Crystal record: Sr3Cr2InO8 (Pmm2)

The starting structure is that of Sr3Fe2TlO8 (Pmm2), with Fe replaced by Cr, and Tl replaced by In.

Method
VASP relaxed the atoms and the lattice in PBE+U, with PBE PAW potentials (O, Cr_pv, Sr_sv, In_d), a 520 eV cutoff, Gaussian smearing of 0.05 eV, U = 3.7 eV on Cr d and 4×4×2 k-points along the computed cell's own vectors. r2SCAN was run once at that geometry, with no U, from the same starting spins. Its potential for Cr has the 3p shell in the core. The spins are collinear and spin–orbit coupling is left out, so no moment has an orbital part. An atom's moment is the part within a sphere round it, so the atoms' moments needn't add up to the cell's. In a test, such moments on V to Ni lay typically 0.2 to 0.4 μB from measured ordered moments. In a test, a search of spin orders like the one below ended with antiparallel spins for three in four known antiferromagnets, and with parallel ones for seven in eight ferromagnets.

Computing times, on virtual CPUs of a shared Intel Xeon server
Method | k-points | Work | Runs | Total CPU time
PBE+U (VASP) | 4×4×2 | 1 cell of 28 atoms, relaxed | 11 | 10 h
r2SCAN (VASP) | 4×4×2 | 1 cell of 28 atoms, fixed geometry | 1 | 91 min
A total includes any relaxation, mostly from another method's geometry, and further runs for band edges, spin states, other properties or references, whose cells and meshes can differ.

In a metal, r2SCAN tends to overstate moments. The PBE+U formation energy is against the pure elements, each relaxed by the same method but with no U on Cr. It includes the fitted corrections of Wang et al. (2021) that the Materials Project uses: −0.687 eV for each O and −1.999 eV for each Cr. In a test on known compounds, such values lay typically 0.05 eV per atom from measured enthalpies, and over 0.18 in one case of ten. It doesn't show whether the crystal is stable against other compounds.

Results
Net spin moment of the 28-atom cell: PBE+U gives 0.01 μB, r2SCAN gives 0.00 μB
Formation energy: PBE+U gives −2.579 eV/atom
Volume: PBE+U gives 13.34 Å³ per atom

In PBE+U the state given has antiparallel spins that cancel, and no gap or one of under 0.1 eV. Its spins started with sizes of 4 μB on Cr. The cell was doubled to hold this order. The crystal was first relaxed from a start with parallel spins, and two other patterns of signs were then tried at that geometry. The lower lay 18 meV per atom of Cr below the first state, so it was relaxed in its turn and is the one given. The first had parallel spins, with a net moment of 10.00 μB for this cell. An order that wasn't tried may lie lower. The relaxation kept the symmetry of the atoms and their starting spins. Any distortions of under 0.02 Å were then averaged out.

Structure
The crystal is orthorhombic (Pmm2). Its 28-atom cell in extended XYZ format, in Å:
28
Lattice="3.8542 0 3.8875 3.8542 0 -3.8875 0 12.4665 0" pbc="T T T"
O 1.927 8.267 0.007
O 3.854 8.264 -1.95
O 1.927 4.2 0.007
O 3.854 4.203 -1.95
O 3.854 6.233 -0.007
O 3.854 10.454 -0.106
O 3.854 2.013 -0.106
O 1.927 0 1.453
O 5.781 8.267 0.007
O 3.854 8.264 1.938
O 5.781 4.2 0.007
O 3.854 4.203 1.938
O 3.854 6.233 3.881
O 3.854 10.454 3.782
O 3.854 2.013 3.782
O 5.781 0 1.453
Cr 3.854 8.188 -0.006
Cr 3.854 4.278 -0.006
Cr 3.854 8.188 3.882
Cr 3.854 4.278 3.882
Sr 5.781 10.001 -1.918
Sr 5.781 2.466 -1.918
Sr 1.927 6.233 1.934
Sr 1.927 10.001 -1.918
Sr 1.927 2.466 -1.918
Sr 5.781 6.233 1.934
In 3.854 0 -3.498
In 3.854 0 0.389

Spin moments in μB, in the same order of atoms:
PBE+U: 0.00 0.00 0.00 0.00 0.00 −0.01 0.01 0.00 0.00 0.00 0.00 0.00 0.00 0.01 −0.01 0.00 2.54 −2.54 −2.54 2.54 0.00 0.00 0.00 0.00 0.00 0.00 0.00 0.00
r2SCAN: 0.00 0.00 0.00 0.00 0.00 0.00 0.00 0.00 0.00 0.00 0.00 0.00 0.00 0.00 0.00 0.00 2.35 −2.35 −2.35 2.35 0.00 0.00 0.00 0.00 0.00 0.00 0.00 0.00